Computed properties of Cd10Hg2SeSTe10 (P1)

This crystal was derived from Cd5HgSeTe5 (Cm; itself made from CdTe by substitution) by replacing 50% of the Se by S in an ordered pattern.

Quantum ESPRESSO relaxed the cell in PBEsol, with GBRV 1.5 ultrasoft PBEsol pseudopotentials, cutoffs of 45 Ry for the orbitals and 360 Ry for the density, and Gaussian smearing of 0.02 eV. That geometry also served for the hybrid HSE06 (VASP).

Computing times, on virtual CPUs of a shared server
Method | k-points | One run
PBEsol (Quantum ESPRESSO) | 3×3×2 | 6.4 min on 16 CPUs
rSCAN (VASP) | 3×3×2 | not given
HSE06 (VASP) | 2×2×1 | not given
One run is the wall time to compute the 24-atom cell from scratch, at fixed geometry with those k-points, plus any analysis of its bands, orbitals and charges, which differs between methods.

Spin-orbit coupling is left out of the properties listed below, though the crystal holds Hg and Te. The formation energy's elemental references include the S8 molecule.

Property | PBEsol | HSE06
Band gap (eV) | 0.22 | 1.13
Formation energy (eV/atom) | −0.346 | n/a
Volume per atom (Å³) | 33.03 | n/a

The PBEsol gap is so narrow that the bands may be crossed or inverted.

At 0 K, the machine-learned potential SevenNet-0 finds no imaginary vibration in a supercell of 48 atoms.

The crystal is triclinic (P1). Its primitive cell in fractional coordinates:
a, b, c = 8.708, 9.083, 11.703 Å; α, β, γ = 112.85°, 109.98°, 74.88°
S 0.8598 0.9038 0.7376
Se 0.8596 0.4045 0.7389
Cd 0.8889 0.2051 0.8699
Cd 0.89 0.7202 0.8701
Cd 0.2256 0.0553 0.2265
Cd 0.222 0.5587 0.2253
Cd 0.0984 0.2848 0.6204
Cd 0.0906 0.7898 0.6236
Cd 0.5758 0.89 0.5707
Cd 0.5666 0.3917 0.5642
Cd 0.4411 0.1123 0.9451
Cd 0.446 0.6102 0.943
Te 0.6438 0.8428 0.0044
Te 0.643 0.34 0.0042
Te 0.5347 0.0695 0.4101
Te 0.5336 0.572 0.4072
Te 0.9727 0.684 0.3533
Te 0.9737 0.182 0.3514
Te 0.3009 0.0124 0.6789
Te 0.298 0.5162 0.678
Te 0.1916 0.7355 0.0653
Te 0.1886 0.236 0.0679
Hg 0.7767 0.9422 0.2722
Hg 0.7785 0.4412 0.2717